Computed properties of BaAg2TlSe4 (I-42m)

BaAg2TlSe4 was built from BaAg2InSe4 (I-42m) by replacing In by Tl.

The geometry is from r2SCAN (our DFT code, 500 eV cutoff) under symmetry constraints. Values from the hybrid HSE06 (our DFT code), PBEsol (our DFT code) and the machine-learned potential PET-OMAD-S follow a separate relaxation.

Computing times, on virtual CPUs of a shared AMD EPYC server
Method | k-points | One run
r2SCAN (our DFT code) | 7×7×7 | 88 s on 1 CPU
r2SCAN (VASP) | 7×7×7 | not given
PBEsol (our DFT code) | 7×7×7 | 64 s on 1 CPU
r2SCAN+SOC (our DFT code) | 7×7×7 | 2 min on 2 CPUs
MS0 (VASP) | 7×7×7 | not given
HSE06 (our DFT code) | 6×6×6 | 67 s on 8 CPUs
PET-OMAD-S | n/a | under 1 s on 1 CPU
One run is the wall time to compute the 8-atom cell from scratch, at fixed geometry with those k-points, plus any analysis of its bands, orbitals and charges, which differs between methods.

HSE06 tends to make a metal's bands too wide and its moments too large, so a GGA is often nearer to measurement. The density of states is a broadened average over interpolated bands, and can be 20% or more from the value at the Fermi level itself.

The crystal is tetragonal (I-42m). Its primitive cell in extended XYZ format, in Å:
8
Lattice="-3.6575 3.6575 4.1582 3.6575 -3.6575 4.1582 3.6575 3.6575 -4.1582" pbc="T T T"
Se 1.53 1.53 2.545
Se 1.53 -1.53 5.771
Se 2.127 2.127 -1.613
Se -1.53 1.53 5.771
Ag 0 3.657 2.079
Ag 3.657 0 2.079
Tl 0 0 4.158
Ba 0 0 0

Property | Method and value
Formation energy (eV/atom) | r2SCAN gives −0.755, HSE06 gives −0.713, PBEsol gives −0.607, PET-OMAD-S gives −0.588
Volume per atom (Å³) | r2SCAN gives 27.81, HSE06 gives 27.92, PBEsol gives 26.64, PET-OMAD-S gives 26.79
Bulk modulus (GPa) | PBEsol gives 46, PET-OMAD-S gives 44
Density of states at E_F (states/eV per atom) | r2SCAN gives 0.26, HSE06 gives 0.21, PBEsol gives 0.25
Shear modulus (GPa) | PBEsol gives 18, PET-OMAD-S gives 16
Debye temperature from elasticity (K) | PBEsol gives 182, PET-OMAD-S gives 174
Highest phonon at Γ (cm⁻¹) | HSE06 gives 182, PBEsol gives 191, PET-OMAD-S gives 190

It has no band gap in r2SCAN, and the states at the Fermi level are mainly Se p and Ag d. It has none in HSE06 either.

At 0 K, PBEsol finds no imaginary vibration at the zone centre.